Relaxed structures: Nb2Fe

One point defect at a time was put into Nb2Fe: Fe vacancy; Nb vacancy; Fe-on-Nb antisite. The perfect cell has 27 atoms. Its lattice was held, and the atoms relaxed.

A neutral Fe vacancy in Nb2Fe (I4/mmm), 27-atom cell, spin-polarized, relaxed in PBEsol:
{"group": "I4/mmm", "cell": {"a": 9.327, "c": 9.461}, "sites": [["Fe", "8h", 0.1721, 0.1721, 0.5], ["Fe", "8i", 0, 0.3409, 0], ["Nb", "4e", 0, 0, 0.3515], ["Nb", "16m", 0.1632, 0.1632, 0.1535], ["Nb", "16n", 0, 0.3324, 0.3422]]}

A neutral Fe vacancy in Nb2Fe (I4/mmm), 27-atom cell, spin-polarized, relaxed in r2SCAN (doubtful):
{"group": "I4/mmm", "cell": {"a": 9.394, "c": 9.809}, "sites": [["Fe", "8h", 0.169, 0.169, 0.5], ["Fe", "8i", 0, 0.3378, 0], ["Nb", "4e", 0, 0, 0.3483], ["Nb", "16m", 0.1632, 0.1632, 0.1526], ["Nb", "16n", 0, 0.3319, 0.3421]]}

A neutral Nb vacancy in Nb2Fe (I4/mmm), 27-atom cell, spin-polarized, relaxed in PBEsol:
{"group": "I4/mmm", "cell": {"a": 9.327, "c": 9.461}, "sites": [["Fe", "2a", 0, 0, 0], ["Fe", "8h", 0.1985, 0.1985, 0.5], ["Fe", "8i", 0, 0.3029, 0], ["Nb", "2b", 0, 0, 0.5], ["Nb", "16m", 0.1584, 0.1584, 0.1701], ["Nb", "16n", 0, 0.3342, 0.3521]]}

A neutral Nb vacancy in Nb2Fe (I4/mmm), 27-atom cell, spin-polarized, relaxed in r2SCAN (doubtful):
{"group": "I4/mmm", "cell": {"a": 9.394, "c": 9.809}, "sites": [["Fe", "2a", 0, 0, 0], ["Fe", "8h", 0.1904, 0.1904, 0.5], ["Fe", "8i", 0, 0.3251, 0], ["Nb", "2b", 0, 0, 0.5], ["Nb", "16m", 0.1593, 0.1593, 0.1664], ["Nb", "16n", 0, 0.3314, 0.347]]}

A neutral Fe-on-Nb antisite in Nb2Fe (I4/mmm), 27-atom cell, spin-polarized, relaxed in PBEsol:
{"group": "I4mm", "cell": {"a": 9.327, "c": 9.461}, "sites": [["Fe", "2a", 0, 0, 0.3224], ["Fe", "2a", 0, 0, 0.6698], ["Fe", "8c", 0.1656, 0.1656, 0.1669], ["Fe", "8d", 0, 0.3335, 0.6673], ["Nb", "2a", 0, 0, 0.0225], ["Nb", "8c", 0.1633, 0.1633, 0.5066], ["Nb", "8c", 0.1663, 0.1663, 0.8234], ["Nb", "8d", 0, 0.329, 0.3223], ["Nb", "8d", 0, 0.3338, 0.0098]]}

A neutral Fe-on-Nb antisite in Nb2Fe (I4/mmm), 27-atom cell, spin-polarized, relaxed in r2SCAN:
{"group": "I4mm", "cell": {"a": 9.394, "c": 9.809}, "sites": [["Fe", "2a", 0, 0, 0.3196], ["Fe", "2a", 0, 0, 0.6693], ["Fe", "8c", 0.1653, 0.1653, 0.1676], ["Fe", "8d", 0, 0.3333, 0.6676], ["Nb", "2a", 0, 0, 0.0191], ["Nb", "8c", 0.1638, 0.1638, 0.5066], ["Nb", "8c", 0.1664, 0.1664, 0.8235], ["Nb", "8d", 0, 0.3295, 0.3223], ["Nb", "8d", 0, 0.3336, 0.0104]]}
